Crystal record: Zn4As2IBr (I-4)

Zn4As2IBr was modelled from Zn2AsBr (I-42d) by replacing 50% of the Br by I in an ordered pattern.

Method
Structure relaxed by r2SCAN in our DFT code. Also run on that structure: the hybrid HSE06 (our DFT code). Relaxed separately: PBEsol (our DFT code) and the machine-learned potential SevenNet-0.

Computing times, on virtual CPUs of a shared AMD EPYC server
Method | k-points | One run
r2SCAN (our DFT code) | 6×6×6 | 80 s on 1 CPU
PBEsol (our DFT code) | 6×6×6 | 61 s on 1 CPU
r2SCAN+D3(BJ) (our DFT code) | 6×6×6 | 42 s on 1 CPU
TASK (GPAW) | 6×6×6 | not given
HSE06 (our DFT code) | 4×4×4 | 60 s on 2 CPUs
HSEsol (our DFT code) | 4×4×4 | 58 s on 2 CPUs
SevenNet-0 | n/a | under 1 s on 1 CPU
One run is the wall time to compute the 8-atom cell from scratch, at fixed geometry with those k-points, plus any analysis of its bands, orbitals and charges, which differs between methods.

Spin-orbit coupling is left out of the properties listed below, though the crystal holds I. The formation energy's elemental references include the Br2 molecule and the I2 molecule.

Structure
Tetragonal, I-4 (No. 82), with a = 5.930 Å, c = 11.896 Å
Zn 8g (0.245, 0.316, 0.3772)
As 2c (0, 1/2, 1/4), 2a (0, 0, 0)
I 2d (1/2, 0, 1/4)
Br 2b (0, 0, 1/2)

Zn has 2 As at 2.36 to 2.37, 1 Br at 2.78 and 1 I at 2.84 Å.

Stability
At 0 K, r2SCAN finds no imaginary vibration at the zone centre, though SevenNet-0 finds it unstable, with imaginary vibration at the zone centre (down to 53i cm⁻¹). Its r2SCAN energy of mixing from Zn2AsBr and Zn2AsI in the I-42d structure is +5 meV/atom.

Properties
Property | Method and value
Band gap (eV) | r2SCAN gives 1.72, HSE06 gives 2.17, PBEsol gives 1.12
Formation energy (eV/atom) | r2SCAN gives −0.514, PBEsol gives −0.371, SevenNet-0 gives −0.391
Volume per atom (Å³) | r2SCAN gives 26.15, PBEsol gives 25.50, SevenNet-0 gives 27.86
Mean static permittivity | r2SCAN gives 15.7
Bulk modulus (GPa) | PBEsol gives 42
Harmonic-mean electron mass (m_e) | r2SCAN gives 0.142, PBEsol gives 0.104

In r2SCAN the gap is nearly direct; the conduction edge is mainly Zn s and As s.